Relaxed structures: Ru4PdSi5

Films of Ru4PdSi5 were cut with (110) or (101) faces. Each has the bulk's composition, and bare surfaces. Indices refer to the conventional cell of the ordered crystal (P4/mmm). On the cubic axes of the simpler crystal in which Ru and Pd aren't told apart, (110) is of the type {110} and (101) is of the type {510}. The in-plane lattice was held at the bulk's, and all atoms relaxed.

The (110) surface of Ru4PdSi5 (P4/mmm), 8.2 Å film, relaxed in r2SCAN:
40
Lattice="14.8919 0 0 0 4.127 0 0 0 19.1874" pbc="T T F"
Si 2.88 0 6.411
Si 5.679 0 6.405
Si 9.213 0 6.405
Si 12.012 0 6.411
Si 0 0 6.488
Ru 1.472 2.064 6.597
Ru 4.383 2.064 6.567
Pd 7.446 2.064 6.559
Ru 10.509 2.064 6.567
Ru 13.42 2.064 6.597
Si 0 2.064 8.528
Si 2.914 2.064 8.52
Si 5.789 2.064 8.466
Si 9.103 2.064 8.466
Si 11.978 2.064 8.52
Ru 1.485 0 8.61
Ru 4.46 0 8.6
Pd 7.446 0 8.582
Ru 10.432 0 8.6
Ru 13.407 0 8.61
Ru 1.485 2.064 10.578
Ru 4.46 2.064 10.587
Pd 7.446 2.064 10.605
Ru 10.432 2.064 10.587
Ru 13.407 2.064 10.578
Si 0 0 10.66
Si 2.914 0 10.667
Si 5.789 0 10.722
Si 9.103 0 10.722
Si 11.978 0 10.667
Ru 1.472 0 12.59
Ru 4.383 0 12.62
Pd 7.446 0 12.628
Ru 10.509 0 12.62
Ru 13.42 0 12.59
Si 0 2.064 12.699
Si 2.88 2.064 12.776
Si 5.679 2.064 12.782
Si 9.213 2.064 12.782
Si 12.012 2.064 12.776

The (110) surface of Ru4PdSi5 (P4/mmm), 8.2 Å film, relaxed in PBEsol:
40
Lattice="14.8135 0 0 0 4.125 0 0 0 19.1874" pbc="T T F"
Si 2.869 0 6.418
Si 5.692 0 6.412
Si 9.121 0 6.412
Si 11.945 0 6.418
Si 0 0 6.479
Ru 1.467 2.063 6.601
Ru 4.38 2.063 6.573
Pd 7.407 2.063 6.552
Ru 10.434 2.063 6.573
Ru 13.346 2.063 6.601
Si 0 2.063 8.532
Si 2.908 2.063 8.524
Si 5.777 2.063 8.479
Si 9.036 2.063 8.479
Si 11.906 2.063 8.524
Ru 1.482 0 8.61
Ru 4.447 0 8.6
Pd 7.407 0 8.586
Ru 10.366 0 8.6
Ru 13.332 0 8.61
Ru 1.482 2.063 10.577
Ru 4.447 2.063 10.587
Pd 7.407 2.063 10.602
Ru 10.366 2.063 10.587
Ru 13.332 2.063 10.577
Si 0 0 10.655
Si 2.908 0 10.663
Si 5.777 0 10.708
Si 9.036 0 10.708
Si 11.906 0 10.663
Ru 1.467 0 12.587
Ru 4.38 0 12.615
Pd 7.407 0 12.635
Ru 10.434 0 12.615
Ru 13.346 0 12.587
Si 0 2.063 12.708
Si 2.869 2.063 12.769
Si 5.692 2.063 12.775
Si 9.121 2.063 12.775
Si 11.945 2.063 12.769

The (101) surface of Ru4PdSi5 (P4/mmm), 11.4 Å film, relaxed in r2SCAN:
40
Lattice="15.1752 0 0 0 2.9182 0 0 0 23.8854" pbc="T T F"
Si 10.387 1.459 5.911
Ru 1.608 0 6.811
Si 12.4 1.459 6.995
Ru 4.426 0 7.342
Si 15.154 1.459 7.643
Pd 7.43 0 7.768
Ru 10.5 0 8.103
Si 2.757 1.459 8.282
Ru 13.384 0 8.67
Si 5.606 1.459 8.702
Si 8.85 1.459 9.063
Ru 0.977 0 9.578
Si 11.581 1.459 9.768
Ru 3.859 0 10.137
Si 14.423 1.459 10.536
Pd 6.698 0 10.56
Ru 9.678 0 10.897
Si 2.097 1.459 11.204
Ru 12.619 0 11.497
Si 4.84 1.459 11.79
Si 8.07 1.459 12.096
Ru 0.29 0 12.388
Si 10.813 1.459 12.682
Ru 3.232 0 12.988
Pd 6.212 0 13.325
Si 13.662 1.459 13.35
Ru 9.051 0 13.748
Si 1.328 1.459 14.117
Ru 11.932 0 14.307
Si 4.059 1.459 14.822
Ru 14.701 0 15.215
Si 7.304 1.459 15.183
Si 10.152 1.459 15.603
Ru 2.409 0 15.783
Pd 5.48 0 16.117
Si 12.931 1.459 16.242
Ru 8.484 0 16.543
Si 0.509 1.459 16.891
Ru 11.302 0 17.075
Si 2.523 1.459 17.974

The (101) surface of Ru4PdSi5 (P4/mmm), 11.4 Å film, relaxed in PBEsol:
40
Lattice="15.0979 0 0 0 2.9168 0 0 0 23.8854" pbc="T T F"
Si 10.009 1.458 6.1
Ru 1.533 0 6.778
Si 12.146 1.458 7.017
Ru 4.359 0 7.253
Si 14.995 1.458 7.626
Pd 7.387 0 7.718
Ru 10.322 0 8.223
Si 2.708 1.458 8.226
Si 5.552 1.458 8.617
Ru 13.235 0 8.668
Si 8.66 1.458 9.199
Ru 0.937 0 9.54
Si 11.471 1.458 9.833
Ru 3.863 0 10.04
Pd 6.709 0 10.535
Si 14.313 1.458 10.514
Ru 9.603 0 11.005
Si 2.087 1.458 11.141
Ru 12.546 0 11.528
Si 4.85 1.458 11.698
Si 7.994 1.458 12.187
Ru 0.298 0 12.357
Si 10.757 1.458 12.744
Ru 3.242 0 12.88
Pd 6.135 0 13.35
Si 13.629 1.458 13.371
Ru 8.981 0 13.845
Si 1.373 1.458 14.052
Ru 11.907 0 14.346
Si 4.184 1.458 14.687
Ru 14.707 0 15.218
Si 7.292 1.458 15.269
Ru 2.522 0 15.662
Si 10.136 1.458 15.659
Pd 5.457 0 16.167
Si 12.947 1.458 16.259
Ru 8.485 0 16.632
Si 0.698 1.458 16.869
Ru 11.311 0 17.108
Si 2.835 1.458 17.785
